Relaxed structures: MoN

Biaxial strain was applied to MoN in the (0001) plane. Positive strain is tensile. The atoms and the rest of the lattice relaxed, so that the only stress is the imposed one.

MoN (P63mc), -2% biaxial strain in the (0001) plane, relaxed in PBEsol (Quantum ESPRESSO):
{"group": "P6_3mc", "cell": {"a": 5.566, "c": 5.687}, "sites": [["Mo", "2a", 0, 0, 0.4862], ["Mo", "6c", 0.0155, 0.5077, 0.9923], ["N", "2b", "1/3", "2/3", 0.7254], ["N", "6c", 0.1668, 0.3335, 0.2462]]}

MoN (P63mc), +1% biaxial strain in the (0001) plane, relaxed in PBEsol (Quantum ESPRESSO):
{"group": "P6_3mc", "cell": {"a": 5.737, "c": 5.582}, "sites": [["Mo", "2a", 0, 0, 0.4855], ["Mo", "6c", 0.0238, 0.5119, 0.9925], ["N", "2b", "1/3", "2/3", 0.7207], ["N", "6c", 0.1664, 0.3329, 0.2477]]}

MoN (P63mc), +2% biaxial strain in the (0001) plane, relaxed in PBEsol (Quantum ESPRESSO):
{"group": "P6_3mc", "cell": {"a": 5.794, "c": 5.547}, "sites": [["Mo", "2a", 0, 0, 0.4854], ["Mo", "6c", 0.0263, 0.5131, 0.9925], ["N", "2b", "1/3", "2/3", 0.7198], ["N", "6c", 0.1663, 0.3325, 0.2481]]}

MoN (P63mc), +2% biaxial strain in the (0001) plane, other dimensions held, relaxed in PBEsol (Quantum ESPRESSO):
{"group": "P6_3mc", "cell": {"a": 5.794, "c": 5.616}, "sites": [["Mo", "2a", 0, 0, 0.484], ["Mo", "6c", 0.0259, 0.5129, 0.993], ["N", "2b", "1/3", "2/3", 0.7212], ["N", "6c", 0.1663, 0.3327, 0.2476]]}
